Relaxed structures: YbPtSb

Superlattices of YbPtSb and YbPdSb were built with (110) interfaces. Each has n planes of Pt and then n of Pd, and n was varied. Each stands free: its atoms and lattice relaxed, so the two kinds of layer share one in-plane lattice. The two pure crystals are given unstrained, in the same structure.

YbPtSb (F-43m), relaxed in r2SCAN (our DFT code):
{"group": "F-43m", "cell": {"a": 6.571}, "sites": [["Pt", "4c", 0.25, 0.25, 0.25], ["Sb", "4b", 0, 0, 0.5], ["Yb", "4a", 0, 0, 0]]}

YbPtSb (F-43m), relaxed in PBEsol (our DFT code):
{"group": "F-43m", "cell": {"a": 6.522}, "sites": [["Pt", "4c", 0.25, 0.25, 0.25], ["Sb", "4b", 0, 0, 0.5], ["Yb", "4a", 0, 0, 0]]}

YbPtSb (F-43m), relaxed in LAK (VASP):
{"group": "F-43m", "cell": {"a": 6.648}, "sites": [["Pt", "4c", 0.25, 0.25, 0.25], ["Sb", "4b", 0, 0, 0.5], ["Yb", "4a", 0, 0, 0]]}

YbPtSb (F-43m), relaxed in HISS (our DFT code):
{"group": "F-43m", "cell": {"a": 6.608}, "sites": [["Pt", "4c", 0.25, 0.25, 0.25], ["Sb", "4b", 0, 0, 0.5], ["Yb", "4a", 0, 0, 0]]}

YbPtSb (F-43m), relaxed in HSE06 (our DFT code):
{"group": "F-43m", "cell": {"a": 6.619}, "sites": [["Pt", "4c", 0.25, 0.25, 0.25], ["Sb", "4b", 0, 0, 0.5], ["Yb", "4a", 0, 0, 0]]}

Yb2PdPtSb2 (P-4m2), 1 + 1 superlattice, relaxed in PBEsol (our DFT code):
{"group": "P-4m2", "cell": {"a": 4.608, "c": 6.516}, "sites": [["Pd", "1a", 0, 0, 0], ["Pt", "1c", 0.5, 0.5, 0.5], ["Sb", "2g", 0, 0.5, 0.7487], ["Yb", "2g", 0, 0.5, 0.2493]]}

Yb2PdPtSb2 (P-4m2), 1 + 1 superlattice, relaxed in LAK (VASP):
{"group": "P-4m2", "cell": {"a": 4.71, "c": 6.669}, "sites": [["Pd", "1a", 0, 0, 0], ["Pt", "1c", 0.5, 0.5, 0.5], ["Sb", "2g", 0, 0.5, 0.7341], ["Yb", "2g", 0, 0.5, 0.2398]]}

Yb2PdPtSb2 (P-4m2), 1 + 1 superlattice, relaxed in HISS (our DFT code):
{"group": "P-4m2", "cell": {"a": 4.682, "c": 6.628}, "sites": [["Pd", "1a", 0, 0, 0], ["Pt", "1c", 0.5, 0.5, 0.5], ["Sb", "2g", 0, 0.5, 0.7313], ["Yb", "2g", 0, 0.5, 0.2388]]}

Yb2PdPtSb2 (P-4m2), 1 + 1 superlattice, relaxed in HSE06 (our DFT code):
{"group": "P-4m2", "cell": {"a": 4.687, "c": 6.63}, "sites": [["Pd", "1a", 0, 0, 0], ["Pt", "1c", 0.5, 0.5, 0.5], ["Sb", "2g", 0, 0.5, 0.7359], ["Yb", "2g", 0, 0.5, 0.2416]]}

Yb2PdPtSb2 (Pmn21), 2 + 2 superlattice, relaxed in PBEsol (our DFT code):
{"group": "Pmn2_1", "cell": {"a": 4.608, "b": 9.213, "c": 6.519}, "sites": [["Pd", "2a", 0, 0.1253, 0.2521], ["Pt", "2a", 0, 0.6245, 0.2477], ["Sb", "2a", 0, 0.3759, 0.5002], ["Sb", "2a", 0, 0.8743, 0.5], ["Yb", "2a", 0, 0.3734, 0.9998], ["Yb", "2a", 0, 0.8764, 0.0002]]}

Yb2PdPtSb2 (Pmn21), 2 + 2 superlattice, relaxed in HSE06 (our DFT code):
{"group": "Pmn2_1", "cell": {"a": 4.681, "b": 9.399, "c": 6.628}, "sites": [["Pd", "2a", 0, 0.1243, 0.2518], ["Pt", "2a", 0, 0.6266, 0.2472], ["Sb", "2a", 0, 0.3792, 0.5054], ["Sb", "2a", 0, 0.8709, 0.4949], ["Yb", "2a", 0, 0.3725, 0.0036], ["Yb", "2a", 0, 0.8781, 0.9971]]}

YbPdSb (F-43m), relaxed in r2SCAN (our DFT code):
{"group": "F-43m", "cell": {"a": 6.574}, "sites": [["Pd", "4c", 0.25, 0.25, 0.25], ["Sb", "4b", 0, 0, 0.5], ["Yb", "4a", 0, 0, 0]]}

YbPdSb (F-43m), relaxed in PBEsol (our DFT code):
{"group": "F-43m", "cell": {"a": 6.514}, "sites": [["Pd", "4c", 0.25, 0.25, 0.25], ["Sb", "4b", 0, 0, 0.5], ["Yb", "4a", 0, 0, 0]]}

YbPdSb (F-43m), relaxed in LAK (VASP):
{"group": "F-43m", "cell": {"a": 6.683}, "sites": [["Pd", "4c", 0.25, 0.25, 0.25], ["Sb", "4b", 0, 0, 0.5], ["Yb", "4a", 0, 0, 0]]}

YbPdSb (F-43m), relaxed in HISS (our DFT code):
{"group": "F-43m", "cell": {"a": 6.637}, "sites": [["Pd", "4c", 0.25, 0.25, 0.25], ["Sb", "4b", 0, 0, 0.5], ["Yb", "4a", 0, 0, 0]]}

YbPdSb (F-43m), relaxed in HSE06 (our DFT code):
{"group": "F-43m", "cell": {"a": 6.638}, "sites": [["Pd", "4c", 0.25, 0.25, 0.25], ["Sb", "4b", 0, 0, 0.5], ["Yb", "4a", 0, 0, 0]]}
